Computed properties of Zn5SeTe4 (R-3m)

Zn5SeTe4 was derived from Pb5SeTe4 (R-3m; itself made from PbTe by substitution) by replacing Pb by Zn.

Method
r2SCAN: meta-GGA DFT (our DFT code), gave the structure
PBEsol: plane-wave DFT (our DFT code), relaxed for itself
SevenNet-0: machine-learned potential, relaxed for itself

Computing times, on virtual CPUs of a shared AMD EPYC server
Method | k-points | One run
r2SCAN (our DFT code) | 9×9×9 | 2.6 min on 1 CPU
r2SCAN (VASP) | 9×9×9 | not given
PBEsol (our DFT code) | 9×9×9 | 99 s on 1 CPU
MVS (VASP) | 9×9×9 | not given
HSE06 (our DFT code) | 5×5×5 | 83 s on 6 CPUs
SevenNet-0 | n/a | under 1 s on 1 CPU
One run is the wall time to compute the 10-atom cell from scratch, at fixed geometry with those k-points, plus any analysis of its bands, orbitals and charges, which differs between methods.

A machine-learned potential finds that this structure, once disturbed, distorts and gains at least 151 meV per atom. The density of states is a broadened average over interpolated bands, and can be 20% or more from the value at the Fermi level itself.

Properties
Property | r2SCAN | PBEsol | SevenNet-0
Formation energy (eV/atom) | −0.272 | −0.202 | −0.248
Volume per atom (Å³) | 22.52 | 21.75 | 22.97
Bulk modulus (GPa) | n/a | 67 | n/a
Density of states at E_F (states/eV per atom) | 0.37 | 0.38 | n/a
Shear modulus (GPa) | n/a | 24 | n/a

It has no band gap in r2SCAN, and the states at the Fermi level are mainly Te p. With 12×12×12 k-points in place of 9×9×9, r2SCAN gives a density of states at E_F of 0.41 states/eV per atom.

Experiment
A sample of this composition has been made, with a cell that fits F-43m (Suthagar et al., 2012).

Stability
At 0 K, SevenNet-0 finds it unstable, with imaginary vibration at the zone centre (down to 64i cm⁻¹).

Structure
The crystal is trigonal (R-3m). Its primitive cell in extended XYZ format, in Å:
10
Lattice="1.9853 3.4387 0 -1.9853 3.4387 0 0 -2.2925 16.4953" pbc="T T T"
Se 0 0 0
Te 0 4.585 6.561
Te 0 2.292 3.192
Te 0 2.292 13.303
Te 0 0 9.934
Zn 0 0 4.846
Zn 0 4.585 1.461
Zn 0 0 15.034
Zn 0 4.585 11.65
Zn 0 2.292 8.248